Computed properties of HfV (R-3m)

HfV was built from ScV (R-3m; itself made from Ti by substitution) by replacing Sc by Hf.

How was it computed?
PBEsol: plane-wave DFT (VASP), gave the structure
MACE-MPA-0: machine-learned potential, relaxed for itself
r2SCAN: meta-GGA DFT (VASP), at the PBEsol geometry
PBE: plane-wave DFT (GPAW), relaxed for itself

Computing times, on virtual CPUs of a shared server
Method | k-points | One run
PBEsol (VASP) | 15×15×15 | not given
PBE (GPAW) | 15×15×15 | 4.2 min on 2 CPUs
r2SCAN (VASP) | 15×15×15 | not given
MACE-MPA-0 | n/a | under 1 s on 1 CPU
One run is the wall time to compute the 2-atom cell from scratch, at fixed geometry with those k-points, plus any analysis of its bands, orbitals and charges, which differs between methods.

A machine-learned potential finds that this structure, once disturbed, distorts and gains at least 305 meV per atom. The density of states is a broadened average over interpolated bands, and can be 20% or more from the value at the Fermi level itself. The Fermi velocity is from interpolated bands, which at times puts it 10 to 20% too low.

Where are the atoms?
Trigonal, R-3m (No. 166, hexagonal axes), with a = 2.958 Å, c = 13.823 Å
Hf 3a (0, 0, 0)
V 3b (0, 0, 1/2)

What does the calculation predict?
Property | Method and value
Formation energy (eV/atom) | PBEsol gives 0.392, MACE-MPA-0 gives 0.361, PBE gives 0.380
Volume per atom (Å³) | PBEsol gives 17.46, MACE-MPA-0 gives 18.21, PBE gives 18.36
Density of states at E_F (states/eV per atom) | PBEsol gives 1.85, r2SCAN gives 1.56, PBE gives 1.89
Mean Fermi velocity (10⁵ m/s) | PBEsol gives 3.6, r2SCAN gives 3.9, PBE gives 3.4

It has no band gap in PBEsol, and the states at the Fermi level are mainly V d and Hf d.

What is known of its stability?
At 0 K, MACE-MPA-0 finds it unstable against strain. In PBEsol it is unstable against its elements.